Computed properties of AlB4N3Sb2 (Cm)

This crystal was built from AlB4N3P2 (Cm; itself made from BN by substitution) by replacing P by Sb.

Structure relaxed by PBEsol in the program VASP.

Computing times, on virtual CPUs of a shared server
Method | k-points | One run
PBEsol (VASP) | 13×13×13 | 4.4 min on 8 CPUs
One run is the wall time to compute the 10-atom cell from scratch, at fixed geometry with those k-points, plus any analysis of its bands, orbitals and charges, which differs between methods.

An atom moved by 1.9 Å as the cell relaxed, so its bonds may not be those that it was built with. The cell's proportions changed by 70% as it relaxed. A machine-learned potential finds that this structure, once disturbed, distorts and gains at least 287 meV per atom. The density of states is a broadened average over interpolated bands, and can be 20% or more from the value at the Fermi level itself.

data_AlB4N3Sb2
_symmetry_space_group_name_H-M 'Cm'
_symmetry_Int_Tables_number 8
_cell_length_a 12.76
_cell_length_b 2.661
_cell_length_c 9.291
_cell_angle_alpha 90
_cell_angle_beta 122.28
_cell_angle_gamma 90
loop_
_atom_site_label
_atom_site_fract_x
_atom_site_fract_y
_atom_site_fract_z
B1 0.0212 0 0.0293
B2 0.3695 0 0.0705
B3 0.5866 0 0.2987
B4 0.6974 0 0.0505
N1 0.4962 0 0.0981
N2 0.8135 0 0.0587
N3 0.1436 0 0.0479
Al1 0.2574 0 0.4003
Sb1 0.8508 0 0.7267
Sb2 0.0138 0 0.4692

Formation energy (eV/atom): PBEsol gives −0.310
Volume per atom (Å³): PBEsol gives 13.34
Density of states at E_F (states/eV per atom): PBEsol gives 0.24

It has no band gap in PBEsol, and the states at the Fermi level are mainly Sb p and B p. The machine-learned potential MACE-MPA-0 has no result, as it relaxes the parent to another structure.